Hf3Fe2Ge3 (Cmcm)

The starting structure is that of Hf3Fe2Si3 (Cmcm), with Si replaced by Ge.

VASP relaxed the atoms and the lattice in PBE, with PBE PAW potentials (Fe_pv, Ge_d, Hf_pv), a 520 eV cutoff, Gaussian smearing of 0.1 eV and 7×7×2 k-points along the computed cell's own vectors. The spins are collinear and spin–orbit coupling is left out, so no moment has an orbital part. An atom's moment is the part within a sphere round it, so the atoms' moments needn't add up to the cell's.

Computing times, on virtual CPUs of a shared server
Method | k-points | Work | Runs | Total CPU time
PBE (VASP) | 7×7×2 | 1 cell of 16 atoms, relaxed | 5 | 5.7 h
A total includes any relaxation, mostly from another method's geometry, and further runs for band edges, spin states, other properties or references, whose cells and meshes can differ.

The PBE formation energy is against the pure elements, each relaxed by the same method, and has no fitted corrections. In a test on known compounds, such values lay typically 0.05 eV per atom from measured enthalpies, and over 0.18 in one case of ten. It doesn't show whether the crystal is stable against other compounds.

Net spin moment of the 16-atom cell: PBE gives 0.00 μB
Formation energy: PBE gives −0.550 eV/atom
Volume: PBE gives 16.20 Å³ per atom

In PBE the state given has no atom with a moment of 0.1 μB or more, and no gap or one of under 0.1 eV. Its spins started with sizes of 3 μB on Fe. The crystal was first relaxed from a start with parallel spins, and two other patterns of signs were then tried at that geometry. Both ended with much the same moments as the first. An order that wasn't tried may lie lower. The relaxation kept the symmetry of the atoms and their starting spins. Any distortions of under 0.02 Å were then averaged out.

The crystal is orthorhombic (Cmcm). Its 16-atom cell in extended XYZ format, in Å:
16
Lattice="1.9502 -5.0643 0 1.9502 5.0643 0 0 0 13.1237" pbc="T T T"
Fe 1.95 -2.781 12.013
Fe 1.95 2.781 1.111
Fe 1.95 -2.781 7.672
Fe 1.95 2.781 5.451
Ge 1.95 -1.133 5.962
Ge 1.95 1.133 7.162
Ge 1.95 -1.133 0.6
Ge 1.95 1.133 12.523
Ge 1.95 1.576 3.281
Ge 1.95 -1.576 9.843
Hf 1.95 -4.254 5.096
Hf 1.95 4.254 8.028
Hf 1.95 -4.254 1.466
Hf 1.95 4.254 11.657
Hf 1.95 -1.447 3.281
Hf 1.95 1.447 9.843

Spin moments in μB, in the same order of atoms:
PBE: 0.00 0.00 0.00 0.00 0.00 0.00 0.00 0.00 0.00 0.00 0.00 0.00 0.00 0.00 0.00 0.00